Relaxed structures: Ga4SnSb2Se

In Ga4SnSb2Se, every Ga atom was replaced by Al, Sc or In. Each began in the structure of Ga4SnSb2Se, and the atoms and the lattice relaxed within its symmetry.

Ga4SnSb2Se (I-42m), relaxed in PBEsol (VASP):
{"group": "I-42m", "cell": {"a": 6.044, "c": 12.085}, "sites": [["Ga", "8i", 0.2468, 0.2468, 0.622], ["Sb", "4d", 0, 0.5, 0.25], ["Se", "2b", 0, 0, 0.5], ["Sn", "2a", 0, 0, 0]]}

Ga4SnSb2Se (I-42m), relaxed in vdW-DF-C09 (SIESTA):
{"group": "I-42m", "cell": {"a": 6.101, "c": 12.226}, "sites": [["Ga", "8i", 0.2484, 0.2484, 0.6224], ["Sb", "4d", 0, 0.5, 0.25], ["Se", "2b", 0, 0, 0.5], ["Sn", "2a", 0, 0, 0]]}

Al4SnSb2Se (I-42m), relaxed in PBEsol (VASP):
{"group": "I-42m", "cell": {"a": 6.071, "c": 12.16}, "sites": [["Al", "8i", 0.2452, 0.2452, 0.6211], ["Sb", "4d", 0, 0.5, 0.25], ["Se", "2b", 0, 0, 0.5], ["Sn", "2a", 0, 0, 0]]}

Al4SnSb2Se (I-42m), relaxed in HSE06 (VASP):
{"group": "I-42m", "cell": {"a": 6.075, "c": 12.188}, "sites": [["Al", "8i", 0.2455, 0.2455, 0.6215], ["Sb", "4d", 0, 0.5, 0.25], ["Se", "2b", 0, 0, 0.5], ["Sn", "2a", 0, 0, 0]]}

Sc4SnSb2Se (I-42m), unstable to distortion according to a learned potential, relaxed in r2SCAN (VASP):
{"group": "I-42m", "cell": {"a": 6.42, "c": 13.142}, "sites": [["Sb", "4d", 0, 0.5, 0.25], ["Sc", "8i", 0.2427, 0.2427, 0.6199], ["Se", "2b", 0, 0, 0.5], ["Sn", "2a", 0, 0, 0]]}

Sc4SnSb2Se (I-42m), unstable to distortion according to a learned potential, relaxed in PBEsol (VASP):
{"group": "I-42m", "cell": {"a": 6.285, "c": 13.24}, "sites": [["Sb", "4d", 0, 0.5, 0.25], ["Sc", "8i", 0.2414, 0.2414, 0.6198], ["Se", "2b", 0, 0, 0.5], ["Sn", "2a", 0, 0, 0]]}

Sc4SnSb2Se (I-42m), unstable to distortion according to a learned potential, relaxed in HSE06 (VASP):
{"group": "I-42m", "cell": {"a": 6.407, "c": 13.189}, "sites": [["Sb", "4d", 0, 0.5, 0.25], ["Sc", "8i", 0.2429, 0.2429, 0.6201], ["Se", "2b", 0, 0, 0.5], ["Sn", "2a", 0, 0, 0]]}

In4SnSb2Se (I-42m), relaxed in PBEsol (VASP):
{"group": "I-42m", "cell": {"a": 6.447, "c": 12.952}, "sites": [["In", "8i", 0.2485, 0.2485, 0.6222], ["Sb", "4d", 0, 0.5, 0.25], ["Se", "2b", 0, 0, 0.5], ["Sn", "2a", 0, 0, 0]]}

In4SnSb2Se (I-42m), relaxed in HSE06 (VASP):
{"group": "I-42m", "cell": {"a": 6.452, "c": 13.068}, "sites": [["In", "8i", 0.2499, 0.2499, 0.6228], ["Sb", "4d", 0, 0.5, 0.25], ["Se", "2b", 0, 0, 0.5], ["Sn", "2a", 0, 0, 0]]}

In4SnSb2Se (I-42m), relaxed in vdW-DF-C09 (SIESTA):
{"group": "I-42m", "cell": {"a": 6.488, "c": 13.062}, "sites": [["In", "8i", 0.2495, 0.2495, 0.6224], ["Sb", "4d", 0, 0.5, 0.25], ["Se", "2b", 0, 0, 0.5], ["Sn", "2a", 0, 0, 0]]}

Al4SnSb2Se (I-42m), held on the lattice of Ga4SnSb2Se, relaxed in r2SCAN (VASP):
{"group": "I-42m", "cell": {"a": 6.061, "c": 12.147}, "sites": [["Al", "8i", 0.2454, 0.2454, 0.6212], ["Sb", "4d", 0, 0.5, 0.25], ["Se", "2b", 0, 0, 0.5], ["Sn", "2a", 0, 0, 0]]}

Al4SnSb2Se (I-42m), held on the lattice of Ga4SnSb2Se, relaxed in PBEsol (VASP):
{"group": "I-42m", "cell": {"a": 6.044, "c": 12.085}, "sites": [["Al", "8i", 0.2449, 0.2449, 0.621], ["Sb", "4d", 0, 0.5, 0.25], ["Se", "2b", 0, 0, 0.5], ["Sn", "2a", 0, 0, 0]]}

Al4SnSb2Se (I-42m), held on the lattice of Ga4SnSb2Se, relaxed in HSE06 (VASP):
{"group": "I-42m", "cell": {"a": 6.066, "c": 12.17}, "sites": [["Al", "8i", 0.2454, 0.2454, 0.6215], ["Sb", "4d", 0, 0.5, 0.25], ["Se", "2b", 0, 0, 0.5], ["Sn", "2a", 0, 0, 0]]}
